Relaxed structures: KF

Biaxial strain was applied to KF in the (001) plane. Positive strain is tensile. The atoms and the rest of the lattice relaxed, so that the only stress is the imposed one.

KF (Fm-3m), relaxed in PBEsol+D3 (GPAW):
{"group": "Fm-3m", "cell": {"a": 5.268}, "sites": [["F", "4b", 0, 0, 0.5], ["K", "4a", 0, 0, 0]]}

KF (Fm-3m), -1% biaxial strain in the (001) plane, relaxed in PBEsol (VASP):
{"group": "I4/mmm", "cell": {"a": 3.717, "c": 5.332}, "sites": [["F", "2b", 0, 0, 0.5], ["K", "2a", 0, 0, 0]]}

KF (Fm-3m), -1% biaxial strain in the (001) plane, relaxed in PBEsol+D3 (GPAW):
{"group": "I4/mmm", "cell": {"a": 3.688, "c": 5.288}, "sites": [["F", "2b", 0, 0, 0.5], ["K", "2a", 0, 0, 0]]}

KF (Fm-3m), -1% biaxial strain in the (001) plane, relaxed in PBEsol+D3(BJ) (SIESTA):
{"group": "I4/mmm", "cell": {"a": 3.662, "c": 5.248}, "sites": [["F", "2b", 0, 0, 0.5], ["K", "2a", 0, 0, 0]]}

KF (Fm-3m), +1% biaxial strain in the (001) plane, relaxed in PBEsol (VASP):
{"group": "I4/mmm", "cell": {"a": 3.792, "c": 5.288}, "sites": [["F", "2b", 0, 0, 0.5], ["K", "2a", 0, 0, 0]]}

KF (Fm-3m), +1% biaxial strain in the (001) plane, relaxed in PBEsol+D3 (GPAW):
{"group": "I4/mmm", "cell": {"a": 3.762, "c": 5.249}, "sites": [["F", "2b", 0, 0, 0.5], ["K", "2a", 0, 0, 0]]}

KF (Fm-3m), +2% biaxial strain in the (001) plane, relaxed in PBEsol (VASP):
{"group": "I4/mmm", "cell": {"a": 3.829, "c": 5.267}, "sites": [["F", "2b", 0, 0, 0.5], ["K", "2a", 0, 0, 0]]}

KF (Fm-3m), +2% biaxial strain in the (001) plane, relaxed in PBEsol+D3 (GPAW):
{"group": "I4/mmm", "cell": {"a": 3.8, "c": 5.231}, "sites": [["F", "2b", 0, 0, 0.5], ["K", "2a", 0, 0, 0]]}

KF (Fm-3m), +2% biaxial strain in the (001) plane, relaxed in PBEsol+D3(BJ) (SIESTA):
{"group": "I4/mmm", "cell": {"a": 3.773, "c": 5.197}, "sites": [["F", "2b", 0, 0, 0.5], ["K", "2a", 0, 0, 0]]}

KF (Fm-3m), +2% biaxial strain in the (001) plane, other dimensions held, relaxed in PBEsol (VASP):
{"group": "I4/mmm", "cell": {"a": 3.829, "c": 5.309}, "sites": [["F", "2b", 0, 0, 0.5], ["K", "2a", 0, 0, 0]]}

KF (Fm-3m), +2% biaxial strain in the (001) plane, other dimensions held, relaxed in PBEsol+D3 (GPAW):
{"group": "I4/mmm", "cell": {"a": 3.8, "c": 5.268}, "sites": [["F", "2b", 0, 0, 0.5], ["K", "2a", 0, 0, 0]]}

KF (Fm-3m), +2% biaxial strain in the (001) plane, other dimensions held, relaxed in PBEsol+D3(BJ) (SIESTA):
{"group": "I4/mmm", "cell": {"a": 3.773, "c": 5.231}, "sites": [["F", "2b", 0, 0, 0.5], ["K", "2a", 0, 0, 0]]}
